Relaxed structures: RbCaBrI2

In RbCaBrI2, one Br atom in 6 was replaced by S, Se or Te. All runs used one cell of 30 atoms, in which the atoms and the lattice relaxed.

S substituting for Br in RbCaBrI2 (P21/m), 1 in 6, spin-polarized, relaxed in HSE06:
30
Lattice="9.486 -4.7026 -0.0325 -1.6935 4.7019 9.8407 -9.4886 -9.4057 0.0328" pbc="T T T"
I -6.566 -8.23 0.488
I 2.921 -8.228 0.472
I 2.935 -3.526 0.465
Ca -3.545 -8.226 1.633
Ca 5.953 -3.528 1.61
Ca -3.544 -3.529 1.662
Br -1.091 -8.228 2.941
Br 8.389 -3.513 2.949
Br -1.09 -3.529 2.974
I -4.5 -5.888 3.541
I 4.986 -5.87 3.504
I 4.959 -1.175 3.477
Rb -8.289 -5.868 3.745
Rb 1.185 -5.884 3.707
Rb 1.164 -1.164 3.721
Rb -2.851 -8.344 6.083
Rb -2.862 -3.533 6.139
Rb 6.59 -3.433 6.112
I 2.767 -3.521 6.318
I -6.682 -8.256 6.353
I -6.676 -3.501 6.354
S -9.928 -5.905 6.798
Br -0.636 -5.947 6.893
Br -0.644 -1.114 6.91
Ca -7.621 -5.879 8.224
Ca 1.822 -5.877 8.205
Ca 1.819 -1.173 8.212
I -4.608 -5.879 9.389
I -4.647 -1.162 9.386
I 4.85 -1.188 9.351

S substituting for Br in RbCaBrI2 (P21/m), 1 in 6, spin-polarized, relaxed in PBEsol (doubtful: this method may have relaxed the cell to another structure than the given one):
30
Lattice="9.292 -4.533 0.1378 -1.4444 4.618 9.3971 -9.4275 -9.3364 -0.1539" pbc="T T T"
I -6.566 -8.035 0.51
I 2.794 -8.016 0.649
I 2.83 -3.381 0.66
Ca -3.51 -8.105 1.482
Ca -3.468 -3.5 1.505
Ca 5.849 -3.381 1.641
Br -1.044 -8.032 2.69
Br -1.044 -3.496 2.778
Br 8.315 -3.359 2.826
Rb 1.17 -10.346 3.4
I -4.39 -5.83 3.392
Rb 1.233 -5.747 3.548
I 4.958 -5.701 3.499
Rb 1.179 -1.178 3.53
I 4.962 -1.036 3.539
Rb -2.452 -8.367 5.803
I -6.515 -3.456 5.922
Rb -2.843 -3.55 5.877
Rb -2.636 1.129 5.856
I 2.484 1.266 6.004
I 2.834 -3.382 6.069
S -9.523 -6.275 6.254
Br -0.555 -5.801 6.641
Br -0.575 -1.305 6.661
Ca -7.51 -5.71 7.824
Ca 1.885 -5.682 7.908
Ca 1.834 -1.096 7.943
I -4.464 -5.82 8.771
I -4.392 -1.177 8.797
I 4.892 -1.065 8.891

S substituting for Br in RbCaBrI2 (P21/m), 1 in 6, spin-polarized, relaxed in r2SCAN:
30
Lattice="9.4897 -4.672 0.0511 -1.6054 4.6773 9.5628 -9.5027 -9.3655 -0.0513" pbc="T T T"
I -6.587 -8.185 0.506
I 2.911 -8.183 0.574
I 2.925 -3.504 0.571
Ca -3.507 -8.188 1.558
Ca -3.505 -3.515 1.592
Ca 5.999 -3.502 1.625
Br -1.052 -8.183 2.832
Br -1.046 -3.519 2.862
Br 8.442 -3.481 2.92
I -4.427 -5.865 3.469
Rb 1.255 -5.855 3.535
Rb -8.232 -5.837 3.484
I 5.073 -5.834 3.519
Rb 1.229 -1.161 3.534
I 5.037 -1.159 3.487
Rb -2.833 -8.308 5.99
Rb -2.852 -3.523 6.038
I -6.722 -8.209 6.06
I -6.67 -3.488 6.069
I 2.776 -3.497 6.114
Rb 6.621 -3.417 6.094
S -9.896 -5.906 6.53
Br -0.594 -5.92 6.721
Br -0.608 -1.123 6.738
Ca -7.599 -5.847 7.939
Ca 1.867 -5.842 7.999
Ca 1.854 -1.164 8.008
I -4.524 -5.859 9.005
I -4.553 -1.158 9.008
I 4.941 -1.172 9.057

Se substituting for Br in RbCaBrI2 (P21/m), 1 in 6, spin-polarized, relaxed in HSE06:
30
Lattice="9.5261 -4.6936 -0.0168 -1.6819 4.6964 9.8476 -9.5395 -9.41 0.0212" pbc="T T T"
I -6.574 -8.228 0.485
I 2.94 -8.223 0.479
I 2.984 -3.515 0.488
Ca -3.555 -8.22 1.626
Ca 5.997 -3.53 1.631
Ca -3.554 -3.526 1.651
Br -1.101 -8.207 2.93
Br -1.096 -3.535 2.966
Br 8.427 -3.506 2.98
I -4.525 -5.882 3.527
I 5.012 -5.871 3.518
I 4.99 -1.165 3.482
Rb -8.333 -5.854 3.719
Rb 1.193 -5.886 3.723
Rb 1.17 -1.167 3.714
Rb -2.922 -8.294 6.046
Rb -2.834 -3.543 6.127
Rb 6.537 -3.497 6.147
I -6.73 -8.252 6.341
I 2.756 -3.515 6.321
I -6.65 -3.505 6.362
Br -0.618 -5.975 6.902
Se -10.036 -5.943 6.864
Br -0.636 -1.114 6.919
Ca 1.843 -5.879 8.214
Ca 1.826 -1.163 8.227
Ca -7.572 -5.879 8.253
I -4.577 -5.891 9.403
I -4.658 -1.16 9.379
I 4.866 -1.186 9.358

Se substituting for Br in RbCaBrI2 (P21/m), 1 in 6, spin-polarized, relaxed in PBEsol (doubtful: this method may have relaxed the cell to another structure than the given one):
30
Lattice="9.3141 -4.527 0.1628 -1.4222 4.6129 9.4155 -9.4515 -9.3301 -0.1778" pbc="T T T"
I -6.556 -8.036 0.501
I 2.815 -8.01 0.65
I 2.878 -3.382 0.681
Ca -3.501 -8.097 1.473
Ca -3.456 -3.497 1.479
Ca 5.894 -3.393 1.658
Br -1.05 -8.025 2.708
Br -1.032 -3.492 2.764
Br 8.337 -3.356 2.892
Rb 1.179 -10.331 3.415
I -4.394 -5.812 3.369
I 4.971 -5.712 3.506
Rb 1.197 -1.168 3.544
I 4.979 -1.046 3.532
Rb 1.239 -5.755 3.565
Rb -2.61 -8.271 5.796
I -6.866 -8.065 5.859
I -6.477 -3.464 5.931
Rb -2.789 -3.539 5.857
Rb 6.566 -3.455 6.022
I 2.823 -3.385 6.081
Se -9.639 -6.243 6.338
Br -0.535 -5.827 6.649
Br -0.548 -1.264 6.664
Ca -7.42 -5.717 7.856
Ca 1.901 -5.69 7.928
Ca 1.859 -1.083 7.962
I -4.388 -5.821 8.792
I -4.384 -1.182 8.789
I 4.929 -1.073 8.91

Se substituting for Br in RbCaBrI2 (P21/m), 1 in 6, spin-polarized, relaxed in r2SCAN:
30
Lattice="9.5305 -4.6623 0.0745 -1.5853 4.6722 9.5622 -9.5559 -9.3716 -0.0709" pbc="T T T"
I -6.6 -8.182 0.504
I 2.932 -8.175 0.583
I 2.978 -3.497 0.599
Ca -3.518 -8.185 1.551
Ca -3.51 -3.513 1.57
Ca 6.047 -3.504 1.648
Br -1.061 -8.165 2.816
Br -1.048 -3.524 2.846
Br 8.485 -3.471 2.955
I -4.449 -5.856 3.449
Rb 1.258 -10.486 3.526
Rb 1.265 -5.858 3.544
I 5.102 -5.838 3.529
Rb 1.239 -1.163 3.526
I 5.073 -1.151 3.498
Rb -2.896 -8.26 5.959
I -6.764 -8.202 6.038
Rb -2.821 -3.531 6.018
I -6.647 -3.494 6.066
I 2.773 -3.492 6.114
Rb 6.574 -3.482 6.124
Se -10.002 -5.952 6.596
Br -0.574 -5.944 6.727
Br -0.593 -1.12 6.744
Ca -7.549 -5.846 7.961
Ca 1.89 -5.844 8.003
Ca 1.87 -1.152 8.017
I -4.492 -5.87 9.005
I -4.561 -1.163 8.988
I 4.966 -1.167 9.055

Te substituting for Br in RbCaBrI2 (P21/m), 1 in 6, spin-polarized, relaxed in HSE06:
30
Lattice="9.6011 -4.6923 0.0244 -1.6533 4.6947 9.8485 -9.6163 -9.4131 -0.0169" pbc="T T T"
I -6.577 -8.227 0.473
I 2.982 -8.226 0.49
I 3.081 -3.516 0.54
Ca -3.558 -8.212 1.607
Ca -3.566 -3.52 1.611
Ca 6.082 -3.542 1.674
Br -1.101 -8.178 2.902
Br -1.101 -3.542 2.933
Br 8.504 -3.503 3.043
I -4.561 -5.867 3.484
I 5.066 -5.891 3.538
I 5.056 -1.157 3.498
Rb 1.192 -10.519 3.718
Rb 1.219 -5.881 3.721
Rb 1.191 -1.168 3.687
Rb -2.99 -8.207 5.97
Rb -2.778 -3.554 6.091
Rb 6.469 -3.629 6.199
I -6.777 -8.235 6.309
I -6.621 -3.513 6.349
I 2.754 -3.509 6.318
Br -0.572 -5.999 6.9
Br -0.603 -1.11 6.918
Te -10.228 -5.998 7.038
Ca 1.89 -5.889 8.218
Ca 1.855 -1.148 8.243
Ca -7.473 -5.877 8.285
I -4.669 -1.156 9.337
I -4.503 -5.901 9.407
I 4.907 -1.182 9.365

Te substituting for Br in RbCaBrI2 (P21/m), 1 in 6, spin-polarized, relaxed in PBEsol (doubtful: this method may have relaxed the cell to another structure than the given one):
30
Lattice="9.4017 -4.5507 0.189 -1.4285 4.602 9.4331 -9.4902 -9.2814 -0.1918" pbc="T T T"
I -6.53 -8.048 0.481
I 2.888 -8.022 0.638
I 2.997 -3.412 0.701
Ca -3.444 -3.476 1.442
Ca -3.481 -8.07 1.47
Ca 6.008 -3.436 1.688
Br -1.048 -8.018 2.734
Br -1.015 -3.482 2.745
Br 8.402 -3.372 3.03
I -4.413 -5.763 3.326
Rb 1.221 -10.302 3.5
I 5.026 -5.754 3.511
Rb 1.237 -1.151 3.523
I 5.026 -1.09 3.511
Rb 1.262 -5.767 3.563
Rb -2.834 -8.11 5.762
Rb -2.697 -3.505 5.838
I -6.712 -8.054 5.876
I -6.443 -3.465 5.937
Rb 6.446 -3.544 6.058
I 2.792 -3.411 6.075
Te -9.912 -6.086 6.596
Br -0.498 -5.873 6.647
Br -0.509 -1.143 6.651
Ca -7.266 -5.741 7.886
Ca 1.932 -5.733 7.945
Ca 1.907 -1.087 7.969
I -4.268 -5.806 8.838
I -4.416 -1.177 8.77
I 4.989 -1.107 8.932

Te substituting for Br in RbCaBrI2 (P21/m), 1 in 6, spin-polarized, relaxed in r2SCAN:
30
Lattice="9.6177 -4.6554 0.1177 -1.5557 4.6662 9.5615 -9.6493 -9.3727 -0.1092" pbc="T T T"
I -6.609 -8.179 0.5
I 2.977 -8.172 0.598
I 3.077 -3.494 0.649
Ca -3.528 -8.175 1.541
Ca -3.521 -3.508 1.528
Ca 6.139 -3.516 1.685
Br -1.067 -8.142 2.799
Br -1.051 -3.527 2.81
Br 8.572 -3.474 3.005
I -4.486 -5.834 3.41
Rb 1.265 -10.466 3.531
I 5.158 -5.856 3.544
Rb 1.265 -1.165 3.505
I 5.151 -1.148 3.517
Rb 1.285 -5.859 3.551
Rb -2.986 -8.164 5.905
I -6.803 -8.193 6.007
Rb -2.768 -3.532 5.981
Rb 6.519 -3.589 6.149
I -6.637 -3.503 6.051
I 2.775 -3.49 6.113
Br -0.534 -5.967 6.737
Br -0.564 -1.095 6.746
Te -10.197 -5.989 6.759
Ca 1.935 -5.852 8.013
Ca -7.454 -5.847 7.991
Ca 1.9 -1.138 8.03
I -4.582 -1.17 8.949
I -4.426 -5.876 9.007
I 5.005 -1.167 9.056
